Tetragonal CsRb3S2 from first principles

The starting structure is a calculated one from the Open Quantum Materials Database.

Method
We optimised the atoms and lattice with plane-wave HSE06 in VASP, keeping the symmetry. We then ran r2SCAN+D3(BJ) (GPAW) on the result. For comparison we relaxed it with r2SCAN (VASP) and the machine-learned potential SevenNet-l3i5+D3(BJ).

Computing times, on virtual CPUs of a shared Intel Xeon server
Method | k-points | One run
HSE06 (VASP) | 4×4×3 | not given
r2SCAN (VASP) | 5×5×4 | not given
r2SCAN+D3(BJ) (GPAW) | 5×5×4 | 2.1 min on 2 CPUs
r2SCAN-L (VASP) | 5×5×4 | not given
Hartree-Fock (VASP) | 3×3×2 | not given
SevenNet-l3i5+D3(BJ) | n/a | under 1 s on 1 CPU
One run is the wall time to compute the 6-atom cell from scratch, at fixed geometry with those k-points, plus any analysis of its bands, orbitals and charges, which differs between methods. Semilocal runs correct the energies, forces and stresses of HSE06 (VASP) and Hartree-Fock (VASP) for a coarse k-mesh, and a single run's time leaves them out.

The formation energy's elemental references include the S8 molecule.

Structure
The crystal is tetragonal (P-4m2). Its primitive cell in fractional coordinates:
a, b, c = 5.578, 5.578, 7.89 Å; α, β, γ = 90°, 90°, 90°
S 0 0.5 0.2571
S 0.5 0 0.7429
Rb 0.5 0.5 0
Rb 0.5 0.5 0.5
Rb 0 0 0.5
Cs 0 0 0

Stability
At 0 K, PBEsol in the program Quantum ESPRESSO finds no imaginary vibration at the zone centre.

Properties
Band gap (eV): HSE06 gives 2.79, r2SCAN gives 2.23, r2SCAN+D3(BJ) gives 2.22
Formation energy (eV/atom): HSE06 gives −1.071, r2SCAN gives −1.214, SevenNet-l3i5+D3(BJ) gives −1.124
Volume per atom (Å³): HSE06 gives 40.92, r2SCAN gives 40.79, SevenNet-l3i5+D3(BJ) gives 40.23
Bulk modulus (GPa): SevenNet-l3i5+D3(BJ) gives 16
Harmonic-mean electron mass (m_e): r2SCAN gives 0.360
Harmonic-mean hole mass (m_e): r2SCAN gives 2.37

In HSE06 the gap is indirect; the valence edge is mainly S p; the conduction edge is mainly Rb s and S s. Hartree-Fock typically makes a semiconductor's gap 5.9 eV too wide. Hartree-Fock in the program VASP disagrees on the band gap, giving 7.89 eV. LDA in the program GPAW disagrees on the volume per atom, giving 36.90 Å³.